Relaxed structures: Mg14NiSn

One point defect at a time was put into Mg14NiSn: Mg vacancy (site 4 of 7); Ni interstitial; Sn interstitial. The perfect cell has 32 atoms. Its lattice was held, and the atoms relaxed.

A neutral Mg vacancy (site 4 of 7) in Mg14NiSn (Amm2), 32-atom cell, relaxed in r2SCAN:
31
Lattice="0 -6.3147 0 9.9807 0 0 0 0 10.7921" pbc="T T T"
Mg 0.022 -3.157 0.003
Mg 0.086 0 0.05
Mg 7.395 0 1.742
Mg 7.461 -3.157 1.818
Mg 2.362 -3.157 1.873
Mg 4.823 -4.831 2.356
Mg 4.823 -1.483 2.356
Mg 9.947 -4.77 2.732
Mg 9.947 -1.545 2.732
Mg 7.205 -4.663 4.498
Mg 7.205 -1.652 4.498
Mg 2.651 -4.66 4.556
Mg 2.651 -1.655 4.556
Mg 9.963 -3.157 5.385
Sn 4.93 0 5.401
Mg 9.978 0 5.387
Ni 4.987 -3.157 5.718
Mg 7.412 -3.157 7.14
Mg 2.593 -3.157 7.224
Mg 7.538 0 7.178
Mg 2.479 0 7.288
Mg 5.016 -4.743 8.039
Mg 5.016 -1.571 8.039
Mg 0.034 -4.725 8.131
Mg 0.034 -1.59 8.131
Mg 7.42 -4.805 9.9
Mg 7.42 -1.509 9.9
Mg 2.724 -4.843 10.099
Mg 2.724 -1.471 10.099
Ni 5.195 0 10.624
Sn 5.06 -3.157 10.702
